Relaxed structures: C20H8N2S4

Hydrostatic pressure was applied to C20H8N2S4. The atoms and the lattice relaxed at each pressure.

C20H8N2S4 (P21/c), relaxed in HSE06+D3 (VASP):
{"group": "P2_1/c", "cell": {"a": 11.365, "b": 5.023, "c": 18.139, "beta": 127.98}, "sites": [["C", "4e", 0.0482, 0.0258, 0.3791], ["C", "4e", 0.0702, 0.669, 0.4811], ["C", "4e", 0.0895, 0.1518, 0.0767], ["C", "4e", 0.1111, 0.5089, 0.1784], ["C", "4e", 0.134, 0.6443, 0.9556], ["C", "4e", 0.1383, 0.197, 0.3701], ["C", "4e", 0.1752, 0.1781, 0.6561], ["C", "4e", 0.2209, 0.6581, 0.2594], ["C", "4e", 0.2866, 0.1524, 0.4379], ["C", "4e", 0.3618, 0.5801, 0.2956], ["H", "4e", 0.0955, 0.1534, 0.8164], ["H", "4e", 0.1969, 0.6837, 0.7888], ["H", "4e", 0.3782, 0.2452, 0.9468], ["H", "4e", 0.466, 0.6608, 0.3557], ["N", "4e", 0.1563, 0.5168, 0.5565], ["S", "4e", 0.3207, 0.5938, 0.0137], ["S", "4e", 0.3653, 0.1705, 0.7338]]}

C20H8N2S4 (P21/c), relaxed in rVV10 (our DFT code):
{"group": "P2_1/c", "cell": {"a": 11.118, "b": 5.007, "c": 17.676, "beta": 127.3}, "sites": [["C", "4e", 0.0496, 0.0463, 0.3792], ["C", "4e", 0.0722, 0.6764, 0.4816], ["C", "4e", 0.0915, 0.1564, 0.0779], ["C", "4e", 0.1125, 0.5271, 0.1795], ["C", "4e", 0.1368, 0.6301, 0.9563], ["C", "4e", 0.1412, 0.2241, 0.3705], ["C", "4e", 0.1779, 0.1689, 0.6578], ["C", "4e", 0.2238, 0.6803, 0.2613], ["C", "4e", 0.2929, 0.18, 0.4388], ["C", "4e", 0.3681, 0.5975, 0.2999], ["H", "4e", 0.0969, 0.1216, 0.8166], ["H", "4e", 0.1987, 0.655, 0.7899], ["H", "4e", 0.3862, 0.2143, 0.9479], ["H", "4e", 0.4742, 0.6798, 0.3606], ["N", "4e", 0.1607, 0.5198, 0.5584], ["S", "4e", 0.3293, 0.5773, 0.016], ["S", "4e", 0.3736, 0.1652, 0.7383]]}

C20H8N2S4 (P21/c), relaxed in r2SCAN+D3(BJ) (our DFT code):
{"group": "P2_1/c", "cell": {"a": 11.151, "b": 4.998, "c": 17.633, "beta": 127.12}, "sites": [["C", "4e", 0.0484, 0.0441, 0.3792], ["C", "4e", 0.0711, 0.6754, 0.4814], ["C", "4e", 0.0906, 0.1553, 0.0773], ["C", "4e", 0.1119, 0.5246, 0.1788], ["C", "4e", 0.135, 0.6318, 0.9559], ["C", "4e", 0.1388, 0.2215, 0.3704], ["C", "4e", 0.1765, 0.1708, 0.657], ["C", "4e", 0.2223, 0.6767, 0.2601], ["C", "4e", 0.2889, 0.177, 0.438], ["C", "4e", 0.3648, 0.5936, 0.2979], ["H", "4e", 0.0951, 0.1244, 0.8169], ["H", "4e", 0.1977, 0.6596, 0.7889], ["H", "4e", 0.3811, 0.2174, 0.9469], ["H", "4e", 0.4697, 0.6752, 0.3582], ["N", "4e", 0.1585, 0.5198, 0.5575], ["S", "4e", 0.3245, 0.579, 0.0143], ["S", "4e", 0.3694, 0.1672, 0.7365]]}

C20H8N2S4 (P21/c), at 0.5 GPa, relaxed in HSE06+D3 (VASP):
{"group": "P2_1/c", "cell": {"a": 11.187, "b": 4.983, "c": 17.836, "beta": 127.93}, "sites": [["C", "4e", 0.0487, 0.0353, 0.3786], ["C", "4e", 0.0712, 0.6718, 0.4812], ["C", "4e", 0.0909, 0.1537, 0.0777], ["C", "4e", 0.1129, 0.5176, 0.1799], ["C", "4e", 0.1358, 0.6381, 0.9557], ["C", "4e", 0.14, 0.2099, 0.37], ["C", "4e", 0.1778, 0.1738, 0.658], ["C", "4e", 0.2244, 0.6691, 0.2617], ["C", "4e", 0.2905, 0.1643, 0.4386], ["C", "4e", 0.3673, 0.5877, 0.2991], ["H", "4e", 0.0964, 0.1378, 0.816], ["H", "4e", 0.2003, 0.6689, 0.7909], ["H", "4e", 0.3834, 0.2318, 0.9478], ["H", "4e", 0.4732, 0.6687, 0.3599], ["N", "4e", 0.1588, 0.5178, 0.5576], ["S", "4e", 0.3251, 0.587, 0.0147], ["S", "4e", 0.3706, 0.168, 0.7371]]}

C20H8N2S4 (P21/c), at 0.5 GPa, relaxed in rVV10 (our DFT code):
{"group": "P2_1/c", "cell": {"a": 10.977, "b": 4.989, "c": 17.398, "beta": 126.99}, "sites": [["C", "4e", 0.0499, 0.0533, 0.3789], ["C", "4e", 0.0728, 0.6782, 0.4815], ["C", "4e", 0.0922, 0.1576, 0.0785], ["C", "4e", 0.1135, 0.5335, 0.1803], ["C", "4e", 0.1379, 0.6261, 0.956], ["C", "4e", 0.1423, 0.2342, 0.3706], ["C", "4e", 0.1793, 0.1662, 0.659], ["C", "4e", 0.2257, 0.6882, 0.2625], ["C", "4e", 0.2952, 0.1891, 0.4389], ["C", "4e", 0.371, 0.6023, 0.3019], ["H", "4e", 0.0975, 0.1083, 0.8169], ["H", "4e", 0.2003, 0.6442, 0.7909], ["H", "4e", 0.3894, 0.2036, 0.9482], ["H", "4e", 0.4781, 0.6845, 0.3632], ["N", "4e", 0.1622, 0.5205, 0.5589], ["S", "4e", 0.3318, 0.5732, 0.0159], ["S", "4e", 0.3765, 0.1645, 0.7405]]}

C20H8N2S4 (P21/c), at 0.5 GPa, relaxed in r2SCAN+D3(BJ) (our DFT code):
{"group": "P2_1/c", "cell": {"a": 10.989, "b": 4.976, "c": 17.337, "beta": 126.83}, "sites": [["C", "4e", 0.0486, 0.0517, 0.3787], ["C", "4e", 0.0718, 0.6776, 0.4813], ["C", "4e", 0.0916, 0.1565, 0.078], ["C", "4e", 0.1134, 0.5311, 0.1799], ["C", "4e", 0.1361, 0.627, 0.9556], ["C", "4e", 0.1398, 0.2325, 0.3701], ["C", "4e", 0.1783, 0.1681, 0.6583], ["C", "4e", 0.2249, 0.6844, 0.2619], ["C", "4e", 0.2914, 0.1874, 0.438], ["C", "4e", 0.3687, 0.5978, 0.3005], ["H", "4e", 0.0953, 0.1106, 0.8167], ["H", "4e", 0.2003, 0.6491, 0.7906], ["H", "4e", 0.3845, 0.2053, 0.947], ["H", "4e", 0.4749, 0.6788, 0.3615], ["N", "4e", 0.1603, 0.5208, 0.5581], ["S", "4e", 0.3275, 0.5732, 0.0143], ["S", "4e", 0.3731, 0.167, 0.739]]}

C20H8N2S4 (P21/c), at 1 GPa, relaxed in HSE06+D3 (VASP):
{"group": "P2_1/c", "cell": {"a": 11.027, "b": 4.957, "c": 17.545, "beta": 127.61}, "sites": [["C", "4e", 0.0479, 0.0446, 0.378], ["C", "4e", 0.0716, 0.6751, 0.4811], ["C", "4e", 0.0921, 0.1544, 0.0785], ["C", "4e", 0.1151, 0.5244, 0.1812], ["C", "4e", 0.1363, 0.6312, 0.9554], ["C", "4e", 0.1397, 0.2238, 0.3697], ["C", "4e", 0.1801, 0.1718, 0.6595], ["C", "4e", 0.228, 0.6768, 0.2637], ["C", "4e", 0.2918, 0.1788, 0.4386], ["C", "4e", 0.372, 0.5908, 0.3018], ["H", "4e", 0.0951, 0.1208, 0.8157], ["H", "4e", 0.2041, 0.6574, 0.7927], ["H", "4e", 0.3854, 0.2141, 0.948], ["H", "4e", 0.4793, 0.671, 0.3632], ["N", "4e", 0.1604, 0.5203, 0.5583], ["S", "4e", 0.3273, 0.5773, 0.0148], ["S", "4e", 0.3746, 0.1697, 0.7398]]}

C20H8N2S4 (P21/c), at 1 GPa, relaxed in rVV10 (our DFT code):
{"group": "P2_1/c", "cell": {"a": 10.875, "b": 4.972, "c": 17.206, "beta": 126.93}, "sites": [["C", "4e", 0.0482, 0.0585, 0.3778], ["C", "4e", 0.0727, 0.6796, 0.481], ["C", "4e", 0.0936, 0.1577, 0.0792], ["C", "4e", 0.1164, 0.5373, 0.1816], ["C", "4e", 0.1375, 0.623, 0.9551], ["C", "4e", 0.1406, 0.242, 0.3695], ["C", "4e", 0.182, 0.1657, 0.6605], ["C", "4e", 0.23, 0.6921, 0.2646], ["C", "4e", 0.2949, 0.1962, 0.4377], ["C", "4e", 0.3762, 0.6022, 0.3048], ["H", "4e", 0.0947, 0.0983, 0.8159], ["H", "4e", 0.2051, 0.6379, 0.7929], ["H", "4e", 0.3895, 0.1953, 0.9468], ["H", "4e", 0.4845, 0.6829, 0.3668], ["N", "4e", 0.1636, 0.5219, 0.5592], ["S", "4e", 0.3327, 0.5699, 0.0146], ["S", "4e", 0.3806, 0.168, 0.7434]]}

C20H8N2S4 (P21/c), at 1 GPa, relaxed in r2SCAN+D3(BJ) (our DFT code):
{"group": "P2_1/c", "cell": {"a": 10.863, "b": 4.963, "c": 17.116, "beta": 126.71}, "sites": [["C", "4e", 0.0471, 0.0574, 0.3778], ["C", "4e", 0.0719, 0.6795, 0.481], ["C", "4e", 0.093, 0.1565, 0.0789], ["C", "4e", 0.1163, 0.535, 0.1813], ["C", "4e", 0.1361, 0.6231, 0.9549], ["C", "4e", 0.1385, 0.241, 0.3692], ["C", "4e", 0.1811, 0.1679, 0.66], ["C", "4e", 0.2294, 0.6882, 0.2642], ["C", "4e", 0.2918, 0.1958, 0.4372], ["C", "4e", 0.3742, 0.5972, 0.3038], ["H", "4e", 0.0929, 0.0999, 0.8158], ["H", "4e", 0.2051, 0.6428, 0.7928], ["H", "4e", 0.3854, 0.1955, 0.9461], ["H", "4e", 0.4818, 0.6763, 0.3656], ["N", "4e", 0.1619, 0.5227, 0.5587], ["S", "4e", 0.3291, 0.5685, 0.0135], ["S", "4e", 0.3775, 0.1711, 0.7422]]}

C20H8N2S4 (P21/c), at 2 GPa, relaxed in HSE06+D3 (VASP):
{"group": "P2_1/c", "cell": {"a": 10.785, "b": 4.953, "c": 17.059, "beta": 127.18}, "sites": [["C", "4e", 0.0475, 0.0549, 0.3773], ["C", "4e", 0.0724, 0.6776, 0.4808], ["C", "4e", 0.0939, 0.1557, 0.0796], ["C", "4e", 0.1179, 0.5337, 0.1826], ["C", "4e", 0.1376, 0.6254, 0.9547], ["C", "4e", 0.1404, 0.2386, 0.3695], ["C", "4e", 0.1835, 0.1685, 0.6617], ["C", "4e", 0.2328, 0.6879, 0.266], ["C", "4e", 0.295, 0.1916, 0.4385], ["C", "4e", 0.3787, 0.5968, 0.3057], ["H", "4e", 0.0948, 0.101, 0.8162], ["H", "4e", 0.2086, 0.6419, 0.7944], ["H", "4e", 0.3899, 0.1991, 0.9483], ["H", "4e", 0.4879, 0.6767, 0.368], ["N", "4e", 0.1632, 0.5217, 0.5592], ["S", "4e", 0.3313, 0.5721, 0.0141], ["S", "4e", 0.3809, 0.1702, 0.7441]]}

C20H8N2S4 (P21/c), at 2 GPa, relaxed in rVV10 (our DFT code):
{"group": "P2_1/c", "cell": {"a": 10.713, "b": 4.938, "c": 16.909, "beta": 126.58}, "sites": [["C", "4e", 0.0487, 0.0674, 0.3776], ["C", "4e", 0.0736, 0.6821, 0.4811], ["C", "4e", 0.0944, 0.1594, 0.0798], ["C", "4e", 0.1173, 0.5457, 0.1823], ["C", "4e", 0.1388, 0.6175, 0.9548], ["C", "4e", 0.1419, 0.2453, 0.8696], ["C", "4e", 0.1834, 0.1613, 0.6614], ["C", "4e", 0.232, 0.7022, 0.2658], ["C", "4e", 0.2978, 0.208, 0.438], ["C", "4e", 0.3793, 0.6087, 0.3068], ["H", "4e", 0.0957, 0.082, 0.8163], ["H", "4e", 0.2068, 0.6249, 0.794], ["H", "4e", 0.3935, 0.1818, 0.9475], ["H", "4e", 0.4888, 0.6889, 0.3694], ["N", "4e", 0.1656, 0.5225, 0.5599], ["S", "4e", 0.3358, 0.5641, 0.0145], ["S", "4e", 0.3837, 0.1664, 0.7455]]}

C20H8N2S4 (P21/c), at 2 GPa, relaxed in r2SCAN+D3(BJ) (our DFT code):
{"group": "P2_1/c", "cell": {"a": 10.682, "b": 4.924, "c": 16.786, "beta": 126.3}, "sites": [["C", "4e", 0.0479, 0.0668, 0.3774], ["C", "4e", 0.0728, 0.6818, 0.4808], ["C", "4e", 0.094, 0.1586, 0.0795], ["C", "4e", 0.1171, 0.5441, 0.1821], ["C", "4e", 0.1377, 0.6179, 0.9545], ["C", "4e", 0.1406, 0.2458, 0.8693], ["C", "4e", 0.1827, 0.1632, 0.6611], ["C", "4e", 0.2312, 0.6997, 0.2654], ["C", "4e", 0.2955, 0.2073, 0.4374], ["C", "4e", 0.3774, 0.6054, 0.3058], ["H", "4e", 0.0945, 0.0828, 0.8163], ["H", "4e", 0.2065, 0.628, 0.7938], ["H", "4e", 0.3904, 0.1822, 0.9466], ["H", "4e", 0.4862, 0.6847, 0.3682], ["N", "4e", 0.1639, 0.5232, 0.5592], ["S", "4e", 0.3327, 0.5635, 0.0132], ["S", "4e", 0.3809, 0.168, 0.7443]]}
